Relaxed structures: SrCaS4

In SrCaS4, a fraction x of the Sr atoms was replaced by Ba. Every composition used one cell of 12 atoms with 2 of these sites, and the atoms and the lattice relaxed.

SrCaS4 (P2/c), relaxed in optB88-vdW (VASP):
{"group": "P2/c", "cell": {"a": 8.67, "b": 4.497, "c": 8.544, "beta": 117.79}, "sites": [["Ca", "2e", 0, 0.1322, 0.75], ["S", "4g", 0.2362, 0.1265, 0.137], ["S", "4g", 0.2402, 0.3787, 0.3535], ["Sr", "2f", 0.5, 0.3633, 0.75]]}

SrCaS4 (P2/c), relaxed in SOGGA (VASP):
{"group": "P2/c", "cell": {"a": 8.55, "b": 4.426, "c": 8.369, "beta": 116.85}, "sites": [["Ca", "2e", 0, 0.1321, 0.75], ["S", "4g", 0.2374, 0.1295, 0.1365], ["S", "4g", 0.24, 0.3774, 0.3546], ["Sr", "2f", 0.5, 0.3619, 0.75]]}

SrCaS4 (P2/c), relaxed in r2SCAN+rVV10 (our DFT code):
{"group": "P2/c", "cell": {"a": 8.655, "b": 4.486, "c": 8.544, "beta": 118.01}, "sites": [["Ca", "2e", 0, 0.1331, 0.75], ["S", "4g", 0.2365, 0.129, 0.1384], ["S", "4g", 0.2411, 0.3762, 0.3526], ["Sr", "2f", 0.5, 0.3626, 0.75]]}

BaSrCa2S8 (P2), relaxed in PBEsol (our DFT code):
{"group": "P2", "cell": {"a": 8.476, "b": 4.479, "c": 8.696, "beta": 116.79}, "sites": [["Ba", "1d", 0.5, 0.6488, 0.5], ["Ca", "1a", 0, 0.1263, 0], ["Ca", "1c", 0.5, 0.8622, 0], ["S", "2e", 0.0961, 0.6186, 0.2362], ["S", "2e", 0.1162, 0.8697, 0.761], ["S", "2e", 0.3824, 0.1381, 0.2231], ["S", "2e", 0.3952, 0.3743, 0.7664], ["Sr", "1b", 0, 0.3615, 0.5]]}

BaSrCa2S8 (P2), relaxed in r2SCAN (our DFT code):
{"group": "P2", "cell": {"a": 8.688, "b": 4.555, "c": 8.836, "beta": 118.0}, "sites": [["Ba", "1d", 0.5, 0.647, 0.5], ["Ca", "1a", 0, 0.128, 0], ["Ca", "1c", 0.5, 0.8611, 0], ["S", "2e", 0.0929, 0.6219, 0.2369], ["S", "2e", 0.1133, 0.8696, 0.7616], ["S", "2e", 0.3853, 0.1374, 0.2215], ["S", "2e", 0.398, 0.3714, 0.7656], ["Sr", "1b", 0, 0.3634, 0.5]]}

BaSrCa2S8 (P2), relaxed in optB88-vdW (VASP):
{"group": "P2", "cell": {"a": 8.624, "b": 4.533, "c": 8.784, "beta": 117.43}, "sites": [["Ba", "1d", 0.5, 0.6493, 0.5], ["Ca", "1a", 0, 0.1279, 0], ["Ca", "1c", 0.5, 0.861, 0], ["S", "2e", 0.095, 0.6191, 0.2362], ["S", "2e", 0.116, 0.871, 0.7623], ["S", "2e", 0.3822, 0.1363, 0.221], ["S", "2e", 0.396, 0.3738, 0.766], ["Sr", "1b", 0, 0.3614, 0.5]]}

BaSrCa2S8 (P2), relaxed in SOGGA (VASP):
{"group": "P2", "cell": {"a": 8.439, "b": 4.463, "c": 8.652, "beta": 116.51}, "sites": [["Ba", "1d", 0.5, 0.6498, 0.5], ["Ca", "1a", 0, 0.1277, 0], ["Ca", "1c", 0.5, 0.8608, 0], ["S", "2e", 0.0968, 0.6202, 0.2364], ["S", "2e", 0.1162, 0.8686, 0.7614], ["S", "2e", 0.3821, 0.1395, 0.2233], ["S", "2e", 0.3951, 0.3723, 0.7662], ["Sr", "1b", 0, 0.3605, 0.5]]}

BaSrCa2S8 (P2), relaxed in r2SCAN+rVV10 (our DFT code):
{"group": "P2", "cell": {"a": 8.631, "b": 4.522, "c": 8.773, "beta": 117.65}, "sites": [["Ba", "1d", 0.5, 0.6505, 0.5], ["Ca", "1a", 0, 0.1286, 0], ["Ca", "1c", 0.5, 0.8597, 0], ["S", "2e", 0.0941, 0.6215, 0.2371], ["S", "2e", 0.1146, 0.8686, 0.762], ["S", "2e", 0.3833, 0.1391, 0.2207], ["S", "2e", 0.397, 0.3709, 0.7653], ["Sr", "1b", 0, 0.361, 0.5]]}

BaCaS4 (P2/c), relaxed in PBEsol (our DFT code):
{"group": "P2/c", "cell": {"a": 8.794, "b": 4.527, "c": 8.531, "beta": 116.35}, "sites": [["Ba", "2f", 0.5, 0.3545, 0.75], ["Ca", "2e", 0, 0.1365, 0.75], ["S", "4g", 0.2253, 0.1354, 0.1311], ["S", "4g", 0.2298, 0.3733, 0.3479]]}

BaCaS4 (P2/c), relaxed in r2SCAN (our DFT code):
{"group": "P2/c", "cell": {"a": 8.944, "b": 4.604, "c": 8.754, "beta": 117.55}, "sites": [["Ba", "2f", 0.5, 0.3554, 0.75], ["Ca", "2e", 0, 0.1365, 0.75], ["S", "4g", 0.2238, 0.1361, 0.134], ["S", "4g", 0.2304, 0.3715, 0.3449]]}

BaCaS4 (P2/c), relaxed in r2SCAN+rVV10 (our DFT code):
{"group": "P2/c", "cell": {"a": 8.876, "b": 4.569, "c": 8.69, "beta": 117.13}, "sites": [["Ba", "2f", 0.5, 0.3516, 0.75], ["Ca", "2e", 0, 0.1378, 0.75], ["S", "4g", 0.2231, 0.1377, 0.132], ["S", "4g", 0.2306, 0.3713, 0.3459]]}
